Relaxed structures: YSc6InN8

One point defect at a time was put into YSc6InN8: N vacancy (next to 1 In and 5 Sc); In-on-Sc antisite (site 2 of 3). The perfect cell has 32 atoms. Its lattice was held, and the atoms relaxed.

A neutral N vacancy (next to 1 In and 5 Sc) in YSc6InN8 (Cmmm), 32-atom cell, relaxed in PBE (Quantum ESPRESSO):
{"group": "Imm2", "cell": {"a": 6.483, "b": 12.972, "c": 9.209}, "sites": [["In", "2a", 0, 0, 0.4675], ["In", "2b", 0, 0.5, 0.5033], ["N", "2a", 0, 0, 0.763], ["N", "2b", 0, 0.5, 0.2396], ["N", "2b", 0, 0.5, 0.7628], ["N", "4d", 0, 0.2497, 0.26], ["N", "4d", 0, 0.251, 0.7439], ["N", "8e", 0.249, 0.1226, 0.0056], ["N", "8e", 0.2495, 0.1258, 0.5007], ["Sc", "2a", 0, 0, 0.9897], ["Sc", "2b", 0, 0.5, 0.9995], ["Sc", "4d", 0, 0.249, 0.4983], ["Sc", "8e", 0.2374, 0.3688, 0.7526], ["Sc", "8e", 0.25, 0.3787, 0.2468], ["Y", "4d", 0, 0.247, 0.0042]]}

A neutral In-on-Sc antisite (site 2 of 3) in YSc6InN8 (Cmmm), 32-atom cell, relaxed in PBE (Quantum ESPRESSO):
{"group": "Immm", "cell": {"a": 6.483, "b": 9.209, "c": 12.972}, "sites": [["In", "2b", 0, 0.5, 0.5], ["In", "4j", 0, 0.5, 0.2488], ["N", "4g", 0, 0.2574, 0], ["N", "4h", 0, 0.2521, 0.5], ["N", "8l", 0, 0.2398, 0.2508], ["N", "8m", 0.2454, 0, 0.1293], ["N", "8m", 0.2481, 0.5, 0.1247], ["Sc", "2d", 0, 0.5, 0], ["Sc", "4i", 0, 0, 0.2498], ["Sc", "16o", 0.2498, 0.251, 0.1267], ["Y", "2a", 0, 0, 0], ["Y", "2c", 0, 0, 0.5]]}
